Relaxed structures: InN

In InN, every In atom was replaced by Al or Ga. Each began in the structure of InN, and the atoms and the lattice relaxed within its symmetry.

InN (P63mc), relaxed in LDA (Quantum ESPRESSO):
{"group": "P6_3mc", "cell": {"a": 3.498, "c": 5.655}, "sites": [["In", "2b", "1/3", "2/3", 0.0007], ["N", "2b", "1/3", "2/3", 0.3793]]}

AlN (P63mc), relaxed in LDA (Quantum ESPRESSO):
{"group": "P6_3mc", "cell": {"a": 3.092, "c": 4.953}, "sites": [["Al", "2b", "1/3", "2/3", 0.9991], ["N", "2b", "1/3", "2/3", 0.3809]]}

GaN (P63mc), relaxed in LDA (Quantum ESPRESSO):
{"group": "P6_3mc", "cell": {"a": 3.154, "c": 5.143}, "sites": [["Ga", "2b", "1/3", "2/3", 0.0018], ["N", "2b", "1/3", "2/3", 0.3782]]}
